Relaxed structures: GaAlNP

In GaAlNP, one N atom in 8 was replaced by C, O or S. All runs used one cell of 32 atoms, in which the atoms and the lattice relaxed.

GaAlNP (Pmc21), relaxed in r2SCAN+D4:
{"group": "Pmc2_1", "cell": {"a": 3.499, "b": 6.027, "c": 5.67}, "sites": [["Al", "2b", 0.5, 0.1291, 0.4636], ["Ga", "2a", 0, 0.2954, 0.0328], ["N", "2b", 0.5, 0.1435, 0.1296], ["P", "2a", 0, 0.3281, 0.624]]}

C substituting for N in GaAlNP (Pmc21), 1 in 8, relaxed in r2SCAN:
32
Lattice="0 6.1412 5.7403 0 -6.1344 5.7331 6.8781 0.0034 5.7367" pbc="T T T"
Ga 0.008 -1.804 2.688
Al 1.72 0.768 3.057
P 0.005 -2.054 5.014
P 3.434 -2.054 5.014
C 1.72 0.872 4.994
Ga 0.048 1.8 5.552
Ga 3.391 1.8 5.552
Al 1.72 -0.788 5.989
Al 5.142 -0.758 5.96
P 3.442 -4.086 7.842
P 6.876 2.052 7.846
N 1.72 5.269 7.824
N 1.72 -0.872 7.898
N 5.157 -0.848 7.865
P 3.46 2.059 7.896
Ga 3.442 -1.814 8.443
Ga 3.431 4.337 8.428
Al 1.72 0.793 8.818
Al 5.174 0.789 8.837
N 5.156 -5.268 10.727
N 1.72 0.868 10.718
N 5.161 0.87 10.73
P 3.47 -2.03 10.766
P 6.848 4.108 10.77
Ga 6.861 -4.324 11.261
Ga 3.456 1.814 11.264
Al 1.72 -0.779 11.66
Al 5.175 -0.755 11.697
N 5.16 -0.845 13.602
P 6.857 2.062 13.632
Ga 6.875 -1.811 14.18
Al 5.143 0.792 14.573

C substituting for N in GaAlNP (Pmc21), 1 in 8, relaxed in PBEsol:
32
Lattice="0 6.1371 5.7414 0 -6.1283 5.7321 6.8544 0.0044 5.7368" pbc="T T T"
P 0 2.054 2.104
Ga 0.008 -1.797 2.685
Al 1.714 0.767 3.061
P 0.007 -2.057 5.01
P 3.421 -2.057 5.01
C 1.714 0.874 4.998
Ga 0.043 1.795 5.55
Ga 3.384 1.795 5.55
Al 1.714 -0.788 5.994
Al 5.122 -0.757 5.965
P 3.427 -4.074 7.836
N 1.714 5.263 7.826
N 1.714 -0.873 7.903
N 5.139 -0.848 7.869
P 3.45 2.065 7.892
Ga 3.431 -1.807 8.442
Ga 3.419 4.34 8.426
Al 1.714 0.796 8.819
Al 5.159 0.791 8.84
N 5.136 -5.258 10.73
N 1.714 0.872 10.72
N 5.145 0.875 10.734
P 3.46 -2.034 10.765
P 6.821 4.099 10.77
Ga 6.839 -4.323 11.255
Ga 3.443 1.81 11.259
Al 1.714 -0.778 11.661
Al 5.16 -0.752 11.701
N 5.142 -0.844 13.606
P 6.832 2.07 13.629
Ga 6.851 -1.803 14.179
Al 5.123 0.795 14.577

C substituting for N in GaAlNP (Pmc21), 1 in 8, relaxed in r2SCAN+D4:
32
Lattice="0 6.1222 5.724 0 -6.1152 5.7167 6.8498 0.0035 5.7204" pbc="T T T"
Ga 0.008 -1.798 2.68
Al 1.712 0.766 3.049
P 0.006 -2.049 4.999
P 3.419 -2.049 4.999
C 1.712 0.869 4.98
Ga 0.045 1.795 5.536
Ga 3.38 1.795 5.536
Al 5.12 -0.756 5.944
Al 1.712 -0.786 5.973
P 3.427 -4.071 7.819
N 5.136 -0.846 7.844
P 6.848 2.048 7.823
N 1.712 5.252 7.802
N 1.712 -0.87 7.877
P 3.446 2.055 7.873
Ga 3.428 -1.808 8.419
Ga 3.417 4.324 8.404
Al 1.712 0.791 8.793
Al 5.153 0.787 8.812
N 5.135 -5.25 10.697
P 3.456 -2.025 10.735
N 1.712 0.866 10.688
N 5.14 0.868 10.7
P 6.819 4.093 10.739
Ga 6.833 -4.311 11.228
Ga 3.441 1.808 11.231
Al 1.712 -0.777 11.627
Al 5.155 -0.753 11.665
N 5.139 -0.842 13.564
P 6.829 2.058 13.593
Ga 6.847 -1.805 14.139
Al 5.122 0.79 14.533

O substituting for N in GaAlNP (Pmc21), 1 in 8, relaxed in r2SCAN:
32
Lattice="-0.0409 6.0421 5.6657 0.0131 -6.0211 5.6433 7.177 -0.0215 5.6369" pbc="T T T"
P -0.001 1.948 2.214
Al 1.838 0.778 3.053
O 2.183 0.727 4.847
P 3.583 -2 4.968
Ga 0.025 -4.226 5.485
Ga 3.758 1.805 5.468
Al 1.827 -0.765 5.849
Al 5.374 -0.788 5.856
N 1.775 -0.853 7.738
N 5.36 -0.873 7.749
P 3.604 -4.055 7.783
P 3.549 1.968 7.775
N 1.751 5.176 7.783
Ga 3.57 -1.769 8.276
Ga 7.159 -1.765 8.289
Ga 3.543 4.254 8.309
Al 1.752 0.787 8.673
Al 5.32 0.774 8.681
N 5.433 -5.152 10.571
P 3.533 -1.964 10.604
P 7.158 -1.898 10.626
N 1.707 0.87 10.575
N 5.152 0.861 10.574
P 7.112 4.083 10.607
Ga 3.438 1.771 11.124
Ga 6.755 1.848 11.139
Al 1.745 -0.778 11.534
Al 5.313 -0.78 11.512
N 5.346 -0.865 13.403
P 7.138 1.98 13.439
Ga 7.147 -1.777 13.913
Al 5.36 0.786 14.337

O substituting for N in GaAlNP (Pmc21), 1 in 8, relaxed in PBEsol:
32
Lattice="-0.0302 6.0244 5.6599 0.0109 -6.0096 5.6442 7.1735 -0.0169 5.6399" pbc="T T T"
P -0.005 1.947 2.205
Al 1.828 0.783 3.059
O 2.145 0.752 4.864
P 3.581 -1.99 4.969
Ga 0.025 -4.225 5.48
Ga 3.762 1.801 5.467
Al 1.821 -0.76 5.854
Al 5.377 -0.789 5.86
N 1.776 -0.861 7.741
P 3.599 -4.047 7.787
N 5.361 -0.878 7.752
P 3.549 1.966 7.775
N 1.759 5.159 7.787
Ga 3.571 -1.76 8.267
Ga 7.157 -1.753 8.284
Ga 3.55 4.252 8.302
Al 1.758 0.779 8.677
Al 5.321 0.772 8.682
N 5.436 -5.139 10.575
P 3.537 -1.96 10.598
P 7.158 -1.901 10.624
N 1.716 0.868 10.578
N 5.165 0.86 10.575
P 7.129 4.066 10.597
Ga 3.447 1.761 11.119
Ga 6.777 1.833 11.127
Al 1.754 -0.779 11.539
Al 5.315 -0.782 11.514
N 5.35 -0.872 13.405
P 7.147 1.972 13.429
Ga 7.147 -1.766 13.903
Al 5.369 0.781 14.336

O substituting for N in GaAlNP (Pmc21), 1 in 8, relaxed in r2SCAN+D4:
32
Lattice="-0.0381 6.0193 5.6492 0.0126 -5.9994 5.6279 7.1491 -0.0201 5.6224" pbc="T T T"
P -0.003 1.943 2.205
Al 1.828 0.778 3.046
O 2.169 0.733 4.837
P 3.567 -1.99 4.954
Ga 0.025 -4.21 5.469
Ga 3.745 1.801 5.454
Al 1.817 -0.759 5.835
Al 5.355 -0.787 5.841
N 1.768 -0.852 7.718
N 5.34 -0.872 7.729
P 3.589 -4.04 7.763
P 3.536 1.963 7.753
N 1.745 5.156 7.763
Ga 3.556 -1.762 8.253
Ga 7.131 -1.758 8.266
Ga 3.531 4.24 8.286
Al 1.746 0.784 8.651
Al 5.3 0.772 8.658
N 5.415 -5.132 10.543
N 1.702 0.868 10.548
N 5.133 0.859 10.545
P 3.52 -1.957 10.574
P 7.131 -1.892 10.596
P 7.089 4.062 10.578
Ga 3.427 1.765 11.094
Ga 6.744 1.831 11.103
Al 1.739 -0.776 11.503
Al 5.293 -0.777 11.481
N 5.327 -0.864 13.368
P 7.114 1.973 13.398
Ga 7.12 -1.77 13.875
Al 5.343 0.784 14.298

S substituting for N in GaAlNP (Pmc21), 1 in 8, relaxed in r2SCAN:
32
Lattice="0 6.0922 5.7446 0 -6.078 5.7295 7.2255 0.0071 5.7371" pbc="T T T"
Ga 0.011 -1.76 2.665
Al 1.806 0.813 2.739
P 3.634 -1.993 5.028
S 1.806 0.984 5.03
Ga 0.038 -4.306 5.498
Ga 3.967 1.945 5.674
Al 5.41 -0.765 5.972
Al 1.806 -1.064 6.078
P 3.665 -4.082 7.844
N 1.806 5.182 7.785
N 1.806 -0.926 7.932
N 5.425 -0.859 7.871
P 7.173 2.003 7.851
P 3.635 2.002 7.968
Ga 3.653 -1.787 8.418
Ga 3.602 4.332 8.409
Al 1.806 0.767 8.781
Al 5.427 0.781 8.828
N 5.475 -5.199 10.732
N 1.806 0.855 10.701
N 5.363 0.886 10.739
P 7.204 -1.986 10.765
P 3.665 -1.933 10.763
P 7.173 4.152 10.77
Ga 3.575 1.786 11.243
Ga 6.872 1.952 11.411
Al 1.806 -0.831 11.617
Al 5.428 -0.758 11.709
N 5.413 -0.852 13.608
P 7.203 2.009 13.705
Ga 7.185 -1.78 14.155
Al 5.411 0.788 14.565

S substituting for N in GaAlNP (Pmc21), 1 in 8, relaxed in PBEsol:
32
Lattice="0 6.0812 5.7416 0 -6.064 5.7233 7.2136 0.0086 5.7325" pbc="T T T"
Ga 0.012 -1.749 2.658
Al 1.803 0.818 2.739
P 3.633 -1.99 5.018
S 1.803 0.989 5.032
Ga 0.041 -4.301 5.484
Ga 3.96 1.938 5.669
Al 5.402 -0.762 5.973
Al 1.803 -1.065 6.071
P 3.665 -4.066 7.83
P 7.156 2.006 7.839
N 1.803 5.167 7.787
N 1.803 -0.929 7.93
N 5.417 -0.861 7.87
P 3.629 2.005 7.966
Ga 3.646 -1.777 8.406
Ga 3.595 4.332 8.399
Al 1.803 0.767 8.775
Al 5.42 0.78 8.827
N 5.471 -5.184 10.725
P 3.659 -1.928 10.75
N 1.803 0.86 10.694
N 5.349 0.888 10.734
P 7.188 -1.982 10.75
P 7.162 4.145 10.759
Ga 3.566 1.78 11.225
Ga 6.861 1.947 11.402
Al 1.803 -0.826 11.612
Al 5.419 -0.754 11.705
N 5.403 -0.852 13.602
P 7.191 2.013 13.698
Ga 7.174 -1.769 14.138
Al 5.4 0.788 14.559

S substituting for N in GaAlNP (Pmc21), 1 in 8, relaxed in r2SCAN+D4:
32
Lattice="0 6.0706 5.728 0 -6.0551 5.7116 7.1983 0.0077 5.7198" pbc="T T T"
Ga 0.011 -1.752 2.656
Al 1.8 0.812 2.732
P 3.621 -1.986 5.01
S 1.8 0.983 5.016
Ga 0.039 -4.29 5.48
Ga 3.951 1.938 5.657
Al 5.39 -0.763 5.955
Al 1.8 -1.06 6.059
P 3.653 -4.064 7.819
N 5.406 -0.857 7.848
P 7.145 1.998 7.827
N 1.8 5.162 7.764
N 1.8 -0.923 7.909
P 3.621 1.997 7.944
Ga 3.639 -1.779 8.391
Ga 3.588 4.319 8.384
Al 1.8 0.765 8.756
Al 5.407 0.779 8.803
N 5.456 -5.179 10.699
P 7.176 -1.978 10.73
P 3.651 -1.926 10.728
N 1.8 0.855 10.67
N 5.341 0.884 10.708
P 7.147 4.137 10.736
Ga 3.56 1.78 11.208
Ga 6.847 1.945 11.376
Al 1.8 -0.828 11.583
Al 5.408 -0.755 11.675
N 5.392 -0.849 13.568
P 7.177 2.005 13.664
Ga 7.158 -1.771 14.111
Al 5.39 0.786 14.522
